Relaxed structures: CdBiO2Br

One point defect at a time was put into CdBiO2Br: Cd vacancy; Cd interstitial. The perfect cell has 30 atoms. Its lattice was held, and the atoms relaxed.

A neutral Cd vacancy in CdBiO2Br (P21/m), 30-atom cell, relaxed in PBEsol:
29
Lattice="6.3639 -4.1832 -0.0607 -1.1828 4.1832 7.488 -6.3639 -8.3665 0.0607" pbc="T T T"
Cd -1.11 -1.049 0.748
Cd -1.099 -9.42 0.765
O -0.215 -3.042 1.041
O -0.23 -11.468 1.052
O -0.041 -7.542 1.101
Br 2.695 -5.08 1.283
Br -3.631 -9.364 1.563
Br -3.181 -5.381 2.23
Bi 0.659 -3.08 2.896
Bi 0.795 -7.427 2.984
O -0.37 -1.034 2.989
O -0.264 -9.424 3.124
Bi -5.797 -7.345 3.106
O 0.13 -5.271 3.266
O -1.175 -3.218 4.264
O -0.985 -7.324 4.425
Bi -1.58 -5.281 4.435
Bi 4.365 -1.059 4.437
O -1.202 1.065 4.38
Bi -2.009 -1.028 4.471
Br -3.961 -6.969 5.898
Br 2.344 -3.182 5.982
Br -3.974 -3.139 6.133
O -0.694 -1.046 6.053
O -0.953 -5.212 6.397
O -1.021 3.118 6.378
Cd -0.125 -7.411 6.733
Cd -0.247 0.965 6.709
Cd -0.173 -2.984 6.771

A neutral Cd interstitial in CdBiO2Br (P21/m), 30-atom cell, relaxed in PBEsol:
31
Lattice="6.3639 -4.1832 -0.0607 -1.1828 4.1832 7.488 -6.3639 -8.3665 0.0607" pbc="T T T"
Cd -1.035 -9.377 0.812
Cd -1.101 -5.237 0.798
Cd -0.997 -1.078 0.848
O -0.243 -11.482 1.146
O -0.3 -7.317 1.119
O -0.222 -3.164 1.113
Br -3.677 -8.88 1.229
Br 2.716 -5.774 1.222
Br -3.632 -5.212 1.556
Cd 3.624 -3.128 2.086
Bi 0.637 -7.323 3.046
O -0.218 -9.421 3.088
Bi -5.627 -7.291 3.127
O -0.261 -5.24 3.074
Bi 0.644 -3.17 3.077
O -0.132 -1.035 3.08
O -1.036 -7.334 4.516
Bi -1.916 -5.229 4.55
O -1.024 -3.14 4.521
Bi 4.478 -1.09 4.497
Bi -1.865 -1.006 4.526
O -0.843 1.056 4.63
Br 2.4 -3.264 5.83
Br -3.966 -2.975 5.862
Br 2.438 1.03 6.156
O -0.956 -5.224 6.452
O -0.982 -1.059 6.468
O -0.97 3.143 6.479
Cd -0.129 -7.313 6.747
Cd -0.141 -3.13 6.769
Cd -0.127 1.028 6.787
